Crystal record: GeZr2O6 (C2)

This crystal was derived from GeSi2O6 (C2; itself made from SiO2 by substitution) by replacing Si by Zr.

How was it computed?
Our DFT code relaxed the cell in PBE, with our DFT code's soft PAW datasets, plane waves to 420 eV, Gaussian smearing of 0.02 eV. That geometry also served for the hybrid HSE06 (VASP).

Computing times, on virtual CPUs of a shared Intel Xeon (Granite Rapids) server
Method | k-points | One run
PBE (our DFT code) | 6×6×4 | 83 s on 1 CPU
HSE06 (VASP) | 3×3×3 | not given
One run is the wall time to compute the 9-atom cell from scratch, at fixed geometry with those k-points, plus any analysis of its bands, orbitals and charges, which differs between methods.

Where are the atoms?
The crystal is monoclinic (C2). Its primitive cell in extended XYZ format, in Å:
9
Lattice="4.9814 -3.0432 -0.0584 4.9814 3.0432 -0.0584 -0.1449 0 6.4519" pbc="T T T"
O 6.243 1.066 0.636
O 5.537 -0.96 5.129
O 7.848 -0.098 3.12
O 3.575 1.066 5.699
O 1.97 -0.098 3.215
O 4.281 -0.96 1.206
Zr 2.605 -1.554 2.062
Zr 7.213 -1.554 4.273
Ge 4.981 0.049 -0.058

Zr has 4 O at 1.96 to 1.97 Å; Ge has 4 O at 1.76 Å.

What does the calculation predict?
Property | Method and value
Band gap (eV) | PBE gives 4.49, HSE06 gives 6.09
Formation energy (eV/atom) | PBE gives −2.659
Volume per atom (Å³) | PBE gives 21.73
Bulk modulus (GPa) | PBE gives 7
Harmonic-mean electron mass (m_e) | PBE gives 0.698
Shear modulus (GPa) | PBE gives 11
Debye temperature from elasticity (K) | PBE gives 223

In PBE the gap is indirect; the valence edge is mainly O p. Local-orbital vdW-DF-cx in the program SIESTA has no result, as its relaxation didn't settle in 14 steps. r2SCAN in our DFT code has no result, as its relaxation didn't settle in 14 steps.

What is known of its stability?
At 0 K, PBE finds no imaginary vibration at the zone centre.